Relaxed structures: SnPbS2

In SnPbS2, every S atom was replaced by O, Se or Te. Each began in the structure of SnPbS2, and the atoms and the lattice relaxed within its symmetry.

SnPbS2 (Pmn21), relaxed in rev-vdW-DF2 (VASP):
{"group": "Pmn2_1", "cell": {"a": 4.124, "b": 11.598, "c": 4.272}, "sites": [["Pb", "2a", 0, 0.8723, 0.1045], ["S", "2a", 0, 0.1083, 0.0581], ["S", "2a", 0, 0.6006, 0.465], ["Sn", "2a", 0, 0.375, 0.3724]]}

SnPbO2 (Pmn21), relaxed in rev-vdW-DF2 (VASP):
{"group": "Pmn2_1", "cell": {"a": 3.473, "b": 11.994, "c": 3.644}, "sites": [["O", "2a", 0, 0.0704, 0.1353], ["O", "2a", 0, 0.5585, 0.4128], ["Pb", "2a", 0, 0.8841, 0.2135], ["Sn", "2a", 0, 0.3875, 0.2383]]}

SnPbSe2 (Pmn21), relaxed in rev-vdW-DF2 (VASP):
{"group": "Pmn2_1", "cell": {"a": 4.317, "b": 11.973, "c": 4.38}, "sites": [["Pb", "2a", 0, 0.8742, 0.0961], ["Se", "2a", 0, 0.1139, 0.0638], ["Se", "2a", 0, 0.6081, 0.4576], ["Sn", "2a", 0, 0.3772, 0.3825]]}

SnPbTe2 (Pmn21), relaxed in rev-vdW-DF2 (VASP):
{"group": "Pmn2_1", "cell": {"a": 4.551, "b": 12.913, "c": 4.57}, "sites": [["Pb", "2a", 0, 0.8753, 0.2461], ["Sn", "2a", 0, 0.3762, 0.2328], ["Te", "2a", 0, 0.1285, 0.2564], ["Te", "2a", 0, 0.6223, 0.2647]]}

SnPbSe2 (Pmn21), held on the lattice of SnPbS2, relaxed in rev-vdW-DF2 (VASP):
{"group": "Pmn2_1", "cell": {"a": 4.123, "b": 11.598, "c": 4.272}, "sites": [["Pb", "2a", 0, 0.8674, 0.0621], ["Se", "2a", 0, 0.113, 0.0426], ["Se", "2a", 0, 0.6081, 0.475], ["Sn", "2a", 0, 0.3718, 0.4203]]}
